Relaxed structures from a DFT study of Ge (Fd-3m) with In on 3.12% of the Ge sites (1.4×10²¹ cm⁻³); periodic array of neutral dopants, at the undoped r2SCAN lattice

They can include metastable forms, forms that only their symmetry keeps from distorting, and reference structures, such as a clean host or a free molecule. Many lattices were held, and may come from another functional.

A doped cell (Ge31In), relaxed in r2SCAN on the undoped crystal's lattice:
{"group": "I-43m", "cell": {"a": 11.353}, "sites": [["Ge", "6b", 0, 0, 0.5], ["Ge", "8c", 0.1303, 0.1303, 0.8697], ["Ge", "24g", 0.0014, 0.2516, 0.7484], ["Ge", "24g", 0.1237, 0.1237, 0.3745], ["In", "2a", 0, 0, 0]]}
